Computed properties of CdPb3S2Se2 (I4/mmm)

CdPb3S2Se2 was built from Pb2STe (Pmm2; itself made from PbS by substitution) by replacing Te by Se, then relaxing it anew from a structure of space group P4/mmm, then replacing 25% of the Pb by Cd in an ordered pattern.

VASP relaxed the cell in r2SCAN, with PBE PAW potentials (S, Se, Cd, Pb_d), a 450 eV cutoff, Gaussian smearing of 0.1 eV. A copy was also relaxed with PBEsol (VASP).

Computing times, on virtual CPUs of a shared server
Method | k-points | One run
r2SCAN (VASP) | 6×6×6 | not given
r2SCAN (GPAW) | 6×6×6 | 5.9 min on 8 CPUs
PBEsol (VASP) | 6×6×6 | not given
r2SCAN+rVV10 (VASP) | 6×6×6 | not given
One run is the wall time to compute the 8-atom cell from scratch, at fixed geometry with those k-points, plus any analysis of its bands, orbitals and charges, which differs between methods.

A machine-learned potential finds that this structure, once disturbed, distorts and gains at least 10 meV per atom. Spin-orbit coupling is left out of the properties listed below, though the crystal holds Pb. The formation energy's elemental references include the S8 molecule. In r2SCAN, the conduction edge lies off the points of symmetry and was only roughly located, which at times puts the electron mass 10% or more off.

The crystal is tetragonal, I4/mmm (No. 139), with a = 5.977 Å, c = 11.893 Å. Its sites are S 4e (0, 0, 0.2320); Se 4c (0, 1/2, 0); Cd 2a (0, 0, 0); Pb 2b (0, 0, 1/2), 4d (0, 1/2, 1/4). Cd has 2 S at 2.76 and 4 Se at 2.99 Å.

Property | Method and value
Band gap (eV) | r2SCAN gives 0.33, PBEsol gives 0.00
Formation energy (eV/atom) | r2SCAN gives −0.640, PBEsol gives −0.498
Volume per atom (Å³) | r2SCAN gives 26.56, PBEsol gives 25.63
Bulk modulus (GPa) | PBEsol gives 59
Harmonic-mean electron mass (m_e) | r2SCAN gives 0.306
Harmonic-mean hole mass (m_e) | r2SCAN gives 0.13
Shear modulus (GPa) | PBEsol gives 29
Debye temperature from elasticity (K) | PBEsol gives 218

In r2SCAN the gap is indirect; the valence edge is mainly Pb s, S p and Se p.

At 0 K, PBEsol finds no imaginary vibration at the zone centre.